Relaxed structures: GeSe2

Films of GeSe2 with (010) faces were cut to different thicknesses. Each has the bulk's composition, and bare surfaces. The in-plane lattice was held at the bulk's, and all atoms relaxed.

GeSe2 (Fdd2), relaxed in PBE (GPAW):
{"group": "Fdd2", "cell": {"a": 11.769, "b": 24.146, "c": 8.549}, "sites": [["Ge", "8a", 0, 0, 0.9846], ["Ge", "16b", 0.1165, 0.3881, 0.2483], ["Se", "16b", 0.0399, 0.0733, 0.1669], ["Se", "16b", 0.0818, 0.2287, 0.0871], ["Se", "16b", 0.0836, 0.129, 0.7274]]}

The (010) surface of GeSe2 (Fdd2), 10.1 Å film, relaxed in PBE (GPAW):
15
Lattice="7.2734 0.0129 0 -2.2876 6.9043 0 0 0 21.5323" pbc="T T F"
Se 4.989 6.873 6.282
Se 4.261 2.659 6.947
Ge 4.521 4.965 7.729
Ge 5.787 0.996 7.913
Se 2.37 5.802 8.432
Se -0.927 5.339 9.2
Se -0.177 1.529 9.86
Ge -1.078 3.543 10.766
Se 4 3.774 11.672
Se 0.578 4.254 12.332
Se 2.262 0.624 13.101
Ge 3.896 2.359 13.619
Ge 0.788 2.401 13.803
Se 5.956 1.437 14.585
Se 2.45 3.447 15.25

The (010) surface of GeSe2 (Fdd2), 16.1 Å film, relaxed in PBE (GPAW):
24
Lattice="7.2734 0.0129 0 -2.2876 6.9043 0 0 0 27.5682" pbc="T T F"
Se 0.471 0.066 6.468
Se 4.623 2.769 6.949
Ge 4.807 5.058 7.808
Ge 6.104 1.083 7.962
Se 2.604 5.907 8.326
Se -0.832 5.302 9.511
Se 0.035 1.578 9.984
Ge 6.013 3.391 10.861
Se 3.666 2.915 11.068
Se -0.241 4.196 12.869
Ge 3.594 2.232 13.366
Se 1.723 0.744 13.519
Se 5.36 0.75 14.05
Ge -0.042 2.225 14.202
Se 3.396 4.202 14.699
Se 0.029 2.909 16.5
Ge 2.376 3.385 16.707
Se 3.671 1.584 17.584
Se 2.805 5.308 18.057
Se -1.033 5.901 19.243
Ge 2.467 1.077 19.606
Ge 1.171 5.051 19.761
Se 0.986 2.763 20.619
Se 4.108 0.073 21.1

The (010) surface of GeSe2 (Fdd2), 22.1 Å film, relaxed in PBE (GPAW):
33
Lattice="7.2734 0.0129 0 -2.2876 6.9043 0 0 0 33.6041" pbc="T T F"
Se 0.283 0.42 6.5
Se 4.438 3.128 6.92
Ge 4.603 5.402 7.817
Ge 5.878 1.428 7.959
Se 2.385 6.24 8.293
Se -1.066 5.655 9.553
Se -0.236 1.913 10.004
Ge 5.783 3.743 10.901
Se 3.423 3.411 11.204
Se -0.412 4.425 12.927
Ge 3.446 2.421 13.388
Se 1.563 0.943 13.465
Se 5.228 0.862 13.776
Ge -0.238 2.381 14.15
Se 3.366 4.139 15.05
Se -0.208 3.087 16.443
Ge 2.166 3.005 16.802
Se 2.995 0.778 17.161
Se 2.862 4.502 18.554
Ge 2.334 0.527 19.454
Se -0.835 5.232 19.828
Se 0.401 1.781 20.139
Ge 1.207 4.035 20.216
Se 4.329 1.008 20.677
Se 2.153 4.326 22.4
Ge 1.722 6.67 22.703
Se 1.89 0.381 23.6
Se 5.702 0.777 24.051
Se 5.166 4.235 25.311
Ge -0.504 6.028 25.645
Ge 3.67 6.075 25.787
Se 1.564 5.2 26.684
Se 0.309 0.401 27.104
